Relaxed structures: Be2Ta

In Be2Ta at 9 GPa, every Ta atom was replaced by Ti or Cr. Each began in the structure of Be2Ta, and the atoms and the lattice relaxed at 9 GPa within its symmetry.

Be2Ti (Fd-3m), at 9 GPa, spin-polarized, relaxed in r2SCAN:
{"group": "Fd-3m", "origin": 2, "cell": {"a": 6.298}, "sites": [["Be", "16c", 0, 0, 0], ["Ti", "8b", 0.125, 0.125, 0.625]]}

Be2Cr (Fd-3m), at 9 GPa, relaxed in r2SCAN:
{"group": "Fd-3m", "origin": 2, "cell": {"a": 5.844}, "sites": [["Be", "16c", 0, 0, 0], ["Cr", "8b", 0.125, 0.125, 0.625]]}
